Relaxed structures: NbNi8

The outermost plane of Ni on both faces of a (100) film of NbNi8 was replaced by Co, Cu or Pd. The film has 27 atoms in its cell. They relaxed, at the in-plane lattice that an earlier step gave it.

A (100) film of NbNi8, about 11 Å thick ({110} on the underlying cubic axes), spin-polarized, relaxed in PBEsol:
27
Lattice="7.4869 0 0 0 3.5414 0 0 0 23.034" pbc="T T F"
Ni 2.429 0 6.578
Ni 5.058 0 6.578
Ni 0 0 6.664
Nb 3.743 1.771 7.699
Ni 1.212 1.771 7.787
Ni 6.275 1.771 7.787
Ni 0 0 9.009
Ni 2.483 0 9.052
Ni 5.004 0 9.052
Ni 1.281 1.771 10.254
Ni 3.743 1.771 10.275
Ni 6.206 1.771 10.254
Nb 0 0 11.517
Ni 2.527 0 11.517
Ni 4.96 0 11.517
Ni 1.281 1.771 12.78
Ni 3.743 1.771 12.759
Ni 6.206 1.771 12.78
Ni 0 0 14.025
Ni 2.483 0 13.982
Ni 5.004 0 13.982
Ni 1.212 1.771 15.247
Ni 6.275 1.771 15.247
Nb 3.743 1.771 15.335
Ni 0 0 16.37
Ni 2.429 0 16.456
Ni 5.058 0 16.456

A (100) film of NbNi8, about 11 Å thick ({110} on the underlying cubic axes), spin-polarized, relaxed in r2SCAN (doubtful):
27
Lattice="7.4869 0 0 0 3.5414 0 0 0 23.034" pbc="T T F"
Ni 2.431 0 6.531
Ni 5.056 0 6.531
Ni 0 0 6.615
Nb 3.743 1.771 7.646
Ni 1.207 1.771 7.76
Ni 6.28 1.771 7.76
Ni 0 0 8.998
Ni 2.485 0 9.029
Ni 5.002 0 9.029
Ni 1.282 1.771 10.241
Ni 6.205 1.771 10.241
Ni 3.743 1.771 10.268
Nb 0 0 11.517
Ni 2.533 0 11.517
Ni 4.954 0 11.517
Ni 1.282 1.771 12.793
Ni 3.743 1.771 12.766
Ni 6.205 1.771 12.793
Ni 0 0 14.036
Ni 2.485 0 14.005
Ni 5.002 0 14.005
Ni 1.207 1.771 15.274
Ni 6.28 1.771 15.274
Nb 3.743 1.771 15.388
Ni 0 0 16.419
Ni 2.431 0 16.503
Ni 5.056 0 16.503

A (100) film of NbNi8, about 11 Å thick ({110} on the underlying cubic axes), with Co for the outermost Ni, spin-polarized, relaxed in PBEsol:
27
Lattice="7.4869 0 0 0 3.5414 0 0 0 22.8822" pbc="T T F"
Co 2.429 0 6.484
Co 5.058 0 6.484
Co 0 0 6.604
Nb 3.743 1.771 7.635
Ni 1.203 1.771 7.661
Ni 6.284 1.771 7.661
Ni 0 0 8.923
Ni 2.478 0 8.969
Ni 5.009 0 8.969
Ni 1.277 1.771 10.17
Ni 3.743 1.771 10.209
Ni 6.21 1.771 10.17
Nb 0 0 11.441
Ni 2.526 0 11.441
Ni 4.961 0 11.441
Ni 1.277 1.771 12.712
Ni 3.743 1.771 12.673
Ni 6.21 1.771 12.712
Ni 2.478 0 13.913
Ni 5.009 0 13.913
Ni 0 0 13.959
Ni 1.203 1.771 15.222
Nb 3.743 1.771 15.247
Ni 6.284 1.771 15.222
Co 0 0 16.279
Co 2.429 0 16.398
Co 5.058 0 16.398

A (100) film of NbNi8, about 11 Å thick ({110} on the underlying cubic axes), with Co for the outermost Ni, spin-polarized, relaxed in r2SCAN:
27
Lattice="7.4869 0 0 0 3.5414 0 0 0 22.8822" pbc="T T F"
Co 2.427 0 6.328
Co 5.06 0 6.328
Co 0 0 6.588
Ni 1.22 1.771 7.63
Nb 3.743 1.771 7.618
Ni 6.267 1.771 7.63
Ni 0 0 8.911
Ni 2.482 0 8.95
Ni 5.005 0 8.95
Ni 1.278 1.771 10.154
Ni 3.743 1.771 10.201
Ni 6.209 1.771 10.154
Nb 0 0 11.441
Ni 2.525 0 11.441
Ni 4.962 0 11.441
Ni 1.278 1.771 12.729
Ni 3.743 1.771 12.681
Ni 6.209 1.771 12.729
Ni 2.482 0 13.932
Ni 5.005 0 13.932
Ni 0 0 13.971
Ni 1.22 1.771 15.252
Nb 3.743 1.771 15.264
Ni 6.267 1.771 15.252
Co 0 0 16.294
Co 2.427 0 16.554
Co 5.06 0 16.554

A (100) film of NbNi8, about 11 Å thick ({110} on the underlying cubic axes), with Cu for the outermost Ni, spin-polarized, relaxed in PBEsol:
27
Lattice="7.4869 0 0 0 3.5414 0 0 0 22.8822" pbc="T T F"
Cu 2.432 0 6.358
Cu 5.055 0 6.358
Cu 0 0 6.518
Ni 1.243 1.771 7.702
Nb 3.743 1.771 7.714
Ni 6.244 1.771 7.702
Ni 0 0 8.923
Ni 2.478 0 8.966
Ni 5.009 0 8.966
Ni 1.277 1.771 10.17
Ni 3.743 1.771 10.201
Ni 6.21 1.771 10.17
Nb 0 0 11.441
Ni 2.528 0 11.441
Ni 4.959 0 11.441
Ni 1.277 1.771 12.712
Ni 3.743 1.771 12.681
Ni 6.21 1.771 12.712
Ni 2.478 0 13.916
Ni 5.009 0 13.916
Ni 0 0 13.959
Ni 1.243 1.771 15.18
Nb 3.743 1.771 15.168
Ni 6.244 1.771 15.18
Cu 0 0 16.365
Cu 2.432 0 16.524
Cu 5.055 0 16.524

A (100) film of NbNi8, about 11 Å thick ({110} on the underlying cubic axes), with Cu for the outermost Ni, spin-polarized, relaxed in r2SCAN (doubtful):
27
Lattice="7.4869 0 0 0 3.5414 0 0 0 22.8822" pbc="T T F"
Cu 2.428 0 6.307
Cu 5.059 0 6.307
Cu 0 0 6.493
Ni 1.245 1.771 7.681
Nb 3.743 1.771 7.665
Ni 6.242 1.771 7.681
Ni 0 0 8.911
Ni 2.481 0 8.948
Ni 5.006 0 8.948
Ni 1.279 1.771 10.16
Ni 3.743 1.771 10.199
Ni 6.207 1.771 10.16
Nb 0 0 11.441
Ni 2.53 0 11.441
Ni 4.957 0 11.441
Ni 1.279 1.771 12.723
Ni 3.743 1.771 12.683
Ni 6.207 1.771 12.723
Ni 2.481 0 13.934
Ni 5.006 0 13.934
Ni 0 0 13.971
Ni 1.245 1.771 15.201
Nb 3.743 1.771 15.218
Ni 6.242 1.771 15.201
Cu 0 0 16.389
Cu 2.428 0 16.575
Cu 5.059 0 16.575

A (100) film of NbNi8, about 11 Å thick ({110} on the underlying cubic axes), with Pd for the outermost Ni, spin-polarized, relaxed in PBEsol:
27
Lattice="7.4869 0 0 0 3.5414 0 0 0 22.8822" pbc="T T F"
Pd 2.462 0 6.247
Pd 5.025 0 6.247
Pd 0 0 6.363
Ni 1.23 1.771 7.747
Nb 3.743 1.771 7.666
Ni 6.257 1.771 7.747
Ni 0 0 8.927
Ni 2.484 0 8.969
Ni 5.003 0 8.969
Ni 1.28 1.771 10.185
Ni 3.743 1.771 10.191
Ni 6.207 1.771 10.185
Nb 0 0 11.441
Ni 2.527 0 11.441
Ni 4.96 0 11.441
Ni 1.28 1.771 12.697
Ni 3.743 1.771 12.692
Ni 6.207 1.771 12.697
Ni 2.484 0 13.913
Ni 5.003 0 13.913
Ni 0 0 13.956
Ni 1.23 1.771 15.135
Ni 6.257 1.771 15.135
Nb 3.743 1.771 15.216
Pd 0 0 16.519
Pd 2.462 0 16.635
Pd 5.025 0 16.635

A (100) film of NbNi8, about 11 Å thick ({110} on the underlying cubic axes), with Pd for the outermost Ni, spin-polarized, relaxed in r2SCAN (doubtful):
27
Lattice="7.4869 0 0 0 3.5414 0 0 0 22.8822" pbc="T T F"
Pd 2.464 0 6.156
Pd 5.023 0 6.156
Pd 0 0 6.328
Nb 3.743 1.771 7.597
Ni 1.233 1.771 7.726
Ni 6.253 1.771 7.726
Ni 0 0 8.905
Ni 2.488 0 8.95
Ni 4.999 0 8.95
Ni 1.283 1.771 10.178
Ni 3.743 1.771 10.178
Ni 6.204 1.771 10.178
Nb 0 0 11.441
Ni 2.533 0 11.441
Ni 4.954 0 11.441
Ni 1.283 1.771 12.704
Ni 3.743 1.771 12.704
Ni 6.204 1.771 12.704
Ni 2.488 0 13.932
Ni 4.999 0 13.932
Ni 0 0 13.977
Ni 1.233 1.771 15.156
Ni 6.253 1.771 15.156
Nb 3.743 1.771 15.286
Pd 0 0 16.554
Pd 2.464 0 16.726
Pd 5.023 0 16.726
